Relaxed structures: Ca3GeO

Hydrostatic pressure was applied to Ca3GeO. The atoms and the lattice relaxed at each pressure.

Ca3GeO (Pm-3m), relaxed in PBEsol+D3(BJ) (Quantum ESPRESSO):
{"group": "Pm-3m", "cell": {"a": 4.608}, "sites": [["Ca", "3c", 0, 0.5, 0.5], ["Ge", "1a", 0, 0, 0], ["O", "1b", 0.5, 0.5, 0.5]]}

Ca3GeO (Pm-3m), relaxed in r2SCAN-L (VASP):
{"group": "Pm-3m", "cell": {"a": 4.693}, "sites": [["Ca", "3c", 0, 0.5, 0.5], ["Ge", "1a", 0, 0, 0], ["O", "1b", 0.5, 0.5, 0.5]]}

Ca3GeO (Pm-3m), at 1 GPa, relaxed in HSE06 (VASP):
{"group": "Pm-3m", "cell": {"a": 4.699}, "sites": [["Ca", "3c", 0, 0.5, 0.5], ["Ge", "1a", 0, 0, 0], ["O", "1b", 0.5, 0.5, 0.5]]}

Ca3GeO (Pm-3m), at 1 GPa, relaxed in PBEsol (VASP):
{"group": "Pm-3m", "cell": {"a": 4.653}, "sites": [["Ca", "3c", 0, 0.5, 0.5], ["Ge", "1a", 0, 0, 0], ["O", "1b", 0.5, 0.5, 0.5]]}

Ca3GeO (Pm-3m), at 1 GPa, relaxed in r2SCAN (VASP):
{"group": "Pm-3m", "cell": {"a": 4.692}, "sites": [["Ca", "3c", 0, 0.5, 0.5], ["Ge", "1a", 0, 0, 0], ["O", "1b", 0.5, 0.5, 0.5]]}

Ca3GeO (Pm-3m), at 1 GPa, relaxed in PBEsol+D3(BJ) (Quantum ESPRESSO):
{"group": "Pm-3m", "cell": {"a": 4.586}, "sites": [["Ca", "3c", 0, 0.5, 0.5], ["Ge", "1a", 0, 0, 0], ["O", "1b", 0.5, 0.5, 0.5]]}

Ca3GeO (Pm-3m), at 1 GPa, relaxed in r2SCAN-L (VASP):
{"group": "Pm-3m", "cell": {"a": 4.67}, "sites": [["Ca", "3c", 0, 0.5, 0.5], ["Ge", "1a", 0, 0, 0], ["O", "1b", 0.5, 0.5, 0.5]]}

Ca3GeO (Pm-3m), at 1 GPa, relaxed in WC (SIESTA):
{"group": "Pm-3m", "cell": {"a": 4.65}, "sites": [["Ca", "3c", 0, 0.5, 0.5], ["Ge", "1a", 0, 0, 0], ["O", "1b", 0.5, 0.5, 0.5]]}

Ca3GeO (Pm-3m), at 2 GPa, relaxed in HSE06 (VASP):
{"group": "Pm-3m", "cell": {"a": 4.676}, "sites": [["Ca", "3c", 0, 0.5, 0.5], ["Ge", "1a", 0, 0, 0], ["O", "1b", 0.5, 0.5, 0.5]]}

Ca3GeO (Pm-3m), at 2 GPa, relaxed in PBEsol (VASP):
{"group": "Pm-3m", "cell": {"a": 4.63}, "sites": [["Ca", "3c", 0, 0.5, 0.5], ["Ge", "1a", 0, 0, 0], ["O", "1b", 0.5, 0.5, 0.5]]}

Ca3GeO (Pm-3m), at 2 GPa, relaxed in r2SCAN (VASP):
{"group": "Pm-3m", "cell": {"a": 4.67}, "sites": [["Ca", "3c", 0, 0.5, 0.5], ["Ge", "1a", 0, 0, 0], ["O", "1b", 0.5, 0.5, 0.5]]}

Ca3GeO (Pm-3m), at 2 GPa, relaxed in PBEsol+D3(BJ) (Quantum ESPRESSO):
{"group": "Pm-3m", "cell": {"a": 4.565}, "sites": [["Ca", "3c", 0, 0.5, 0.5], ["Ge", "1a", 0, 0, 0], ["O", "1b", 0.5, 0.5, 0.5]]}

Ca3GeO (Pm-3m), at 2 GPa, relaxed in r2SCAN-L (VASP):
{"group": "Pm-3m", "cell": {"a": 4.648}, "sites": [["Ca", "3c", 0, 0.5, 0.5], ["Ge", "1a", 0, 0, 0], ["O", "1b", 0.5, 0.5, 0.5]]}

Ca3GeO (Pm-3m), at 2 GPa, relaxed in WC (SIESTA):
{"group": "Pm-3m", "cell": {"a": 4.628}, "sites": [["Ca", "3c", 0, 0.5, 0.5], ["Ge", "1a", 0, 0, 0], ["O", "1b", 0.5, 0.5, 0.5]]}

Ca3GeO (Pm-3m), at 3 GPa, relaxed in HSE06 (VASP):
{"group": "Pm-3m", "cell": {"a": 4.655}, "sites": [["Ca", "3c", 0, 0.5, 0.5], ["Ge", "1a", 0, 0, 0], ["O", "1b", 0.5, 0.5, 0.5]]}

Ca3GeO (Pm-3m), at 3 GPa, relaxed in PBEsol (VASP):
{"group": "Pm-3m", "cell": {"a": 4.609}, "sites": [["Ca", "3c", 0, 0.5, 0.5], ["Ge", "1a", 0, 0, 0], ["O", "1b", 0.5, 0.5, 0.5]]}

Ca3GeO (Pm-3m), at 3 GPa, relaxed in r2SCAN (VASP):
{"group": "Pm-3m", "cell": {"a": 4.649}, "sites": [["Ca", "3c", 0, 0.5, 0.5], ["Ge", "1a", 0, 0, 0], ["O", "1b", 0.5, 0.5, 0.5]]}

Ca3GeO (Pm-3m), at 3 GPa, relaxed in PBEsol+D3(BJ) (Quantum ESPRESSO):
{"group": "Pm-3m", "cell": {"a": 4.547}, "sites": [["Ca", "3c", 0, 0.5, 0.5], ["Ge", "1a", 0, 0, 0], ["O", "1b", 0.5, 0.5, 0.5]]}

Ca3GeO (Pm-3m), at 3 GPa, relaxed in r2SCAN-L (VASP):
{"group": "Pm-3m", "cell": {"a": 4.628}, "sites": [["Ca", "3c", 0, 0.5, 0.5], ["Ge", "1a", 0, 0, 0], ["O", "1b", 0.5, 0.5, 0.5]]}

Ca3GeO (Pm-3m), at 3 GPa, relaxed in WC (SIESTA):
{"group": "Pm-3m", "cell": {"a": 4.608}, "sites": [["Ca", "3c", 0, 0.5, 0.5], ["Ge", "1a", 0, 0, 0], ["O", "1b", 0.5, 0.5, 0.5]]}

Ca3GeO (Pm-3m), at 4 GPa, relaxed in HSE06 (VASP):
{"group": "Pm-3m", "cell": {"a": 4.635}, "sites": [["Ca", "3c", 0, 0.5, 0.5], ["Ge", "1a", 0, 0, 0], ["O", "1b", 0.5, 0.5, 0.5]]}

Ca3GeO (Pm-3m), at 4 GPa, relaxed in PBEsol (VASP):
{"group": "Pm-3m", "cell": {"a": 4.59}, "sites": [["Ca", "3c", 0, 0.5, 0.5], ["Ge", "1a", 0, 0, 0], ["O", "1b", 0.5, 0.5, 0.5]]}

Ca3GeO (Pm-3m), at 4 GPa, relaxed in r2SCAN (VASP):
{"group": "Pm-3m", "cell": {"a": 4.63}, "sites": [["Ca", "3c", 0, 0.5, 0.5], ["Ge", "1a", 0, 0, 0], ["O", "1b", 0.5, 0.5, 0.5]]}

Ca3GeO (Pm-3m), at 4 GPa, relaxed in PBEsol+D3(BJ) (Quantum ESPRESSO):
{"group": "Pm-3m", "cell": {"a": 4.529}, "sites": [["Ca", "3c", 0, 0.5, 0.5], ["Ge", "1a", 0, 0, 0], ["O", "1b", 0.5, 0.5, 0.5]]}

Ca3GeO (Pm-3m), at 4 GPa, relaxed in r2SCAN-L (VASP):
{"group": "Pm-3m", "cell": {"a": 4.609}, "sites": [["Ca", "3c", 0, 0.5, 0.5], ["Ge", "1a", 0, 0, 0], ["O", "1b", 0.5, 0.5, 0.5]]}

Ca3GeO (Pm-3m), at 4 GPa, relaxed in WC (SIESTA):
{"group": "Pm-3m", "cell": {"a": 4.589}, "sites": [["Ca", "3c", 0, 0.5, 0.5], ["Ge", "1a", 0, 0, 0], ["O", "1b", 0.5, 0.5, 0.5]]}
